Relaxed structures: SrAg2AlSe4

Films of SrAg2AlSe4 with (001) faces were cut to different thicknesses. Each has the bulk's composition, and bare surfaces. Indices refer to the conventional cell of the ordered crystal (I222). The in-plane lattice was held at the bulk's, and all atoms relaxed.

SrAg2AlSe4 (I222), relaxed in r2SCAN (VASP):
{"group": "I222", "cell": {"a": 7.049, "b": 7.124, "c": 7.873}, "sites": [["Ag", "4i", 0, 0, 0.3047], ["Al", "2d", 0, 0.5, 0], ["Se", "8k", 0.1969, 0.3008, 0.1684], ["Sr", "2b", 0, 0.5, 0.5]]}

The (001) surface of SrAg2AlSe4 (I222), 3.9 Å film, relaxed in r2SCAN (VASP):
8
Lattice="7.0486 0 0 0 7.1233 0 0 0 15.9708" pbc="T T F"
Ag 0 0 6.658
Se 5.038 1.469 6.778
Se 2.01 5.654 6.778
Al 3.524 0 7.985
Sr 0 3.562 7.985
Se 2.01 1.469 9.193
Se 5.038 5.654 9.193
Ag 0 0 9.313

The (001) surface of SrAg2AlSe4 (I222), 3.9 Å film, relaxed in PBEsol (VASP):
8
Lattice="6.9781 0 0 0 7.0304 0 0 0 15.9708" pbc="T T F"
Ag 0 0 6.669
Se 4.997 1.466 6.762
Se 1.981 5.565 6.762
Al 3.489 0 7.985
Sr 0 3.515 7.985
Se 1.981 1.466 9.209
Se 4.997 5.565 9.209
Ag 0 0 9.302

The (001) surface of SrAg2AlSe4 (I222), 7.8 Å film, relaxed in r2SCAN (VASP):
16
Lattice="7.0486 0 0 0 7.1233 0 0 0 19.8557" pbc="T T F"
Se 5.059 1.471 6.643
Se 1.989 5.652 6.643
Ag 0 0 6.722
Al 3.524 0 7.719
Sr 0 3.562 8.152
Se 2.173 1.43 9.168
Se 4.875 5.693 9.168
Ag 0 0 9.557
Ag 3.524 3.562 10.299
Se 5.697 2.132 10.688
Se 1.351 4.992 10.688
Sr 3.524 0 11.704
Al 0 3.562 12.137
Ag 3.524 3.562 13.134
Se 1.535 2.09 13.213
Se 5.514 5.033 13.213

The (001) surface of SrAg2AlSe4 (I222), 7.8 Å film, relaxed in PBEsol (VASP):
16
Lattice="6.9781 0 0 0 7.0304 0 0 0 19.8557" pbc="T T F"
Se 5.022 1.474 6.661
Se 1.956 5.557 6.661
Ag 0 0 6.775
Al 3.489 0 7.746
Sr 0 3.515 8.162
Se 2.142 1.43 9.206
Se 4.836 5.601 9.206
Ag 0 0 9.581
Ag 3.489 3.515 10.275
Se 5.631 2.085 10.65
Se 1.347 4.945 10.65
Sr 3.489 0 11.694
Al 0 3.515 12.11
Ag 3.489 3.515 13.081
Se 1.533 2.042 13.195
Se 5.445 4.989 13.195

The (001) surface of SrAg2AlSe4 (I222), 11.7 Å film, relaxed in r2SCAN (VASP):
24
Lattice="7.0486 0 0 0 7.1233 0 0 0 23.7406" pbc="T T F"
Se 5.047 1.451 6.608
Se 2.002 5.672 6.608
Ag 0 0 6.654
Al 3.524 0 7.732
Sr 0 3.562 8.051
Se 2.177 1.408 9.208
Se 4.872 5.716 9.208
Ag 0 0 9.47
Ag 3.524 3.562 9.957
Se 5.656 2.137 10.55
Se 1.392 4.986 10.55
Sr 3.524 0 11.87
Al 0 3.562 11.87
Se 1.392 2.137 13.19
Se 5.656 4.986 13.19
Ag 3.524 3.562 13.784
Ag 0 0 14.271
Se 4.872 1.408 14.533
Se 2.177 5.716 14.533
Sr 0 3.562 15.689
Al 3.524 0 16.008
Ag 0 0 17.087
Se 2.002 1.451 17.133
Se 5.047 5.672 17.133

The (001) surface of SrAg2AlSe4 (I222), 11.7 Å film, relaxed in PBEsol (VASP):
24
Lattice="6.9781 0 0 0 7.0304 0 0 0 23.7406" pbc="T T F"
Ag 0 0 6.729
Se 5.008 1.451 6.655
Se 1.97 5.579 6.655
Al 3.489 0 7.793
Sr 0 3.515 8.096
Se 2.143 1.408 9.28
Se 4.835 5.623 9.28
Ag 0 0 9.513
Ag 3.489 3.515 10.049
Se 5.587 2.084 10.546
Se 1.391 4.946 10.546
Sr 3.489 0 11.87
Al 0 3.515 11.87
Se 1.391 2.084 13.194
Se 5.587 4.946 13.194
Ag 3.489 3.515 13.691
Ag 0 0 14.228
Se 4.835 1.408 14.461
Se 2.143 5.623 14.461
Sr 0 3.515 15.644
Al 3.489 0 15.948
Ag 0 0 17.012
Se 1.97 1.451 17.086
Se 5.008 5.579 17.086
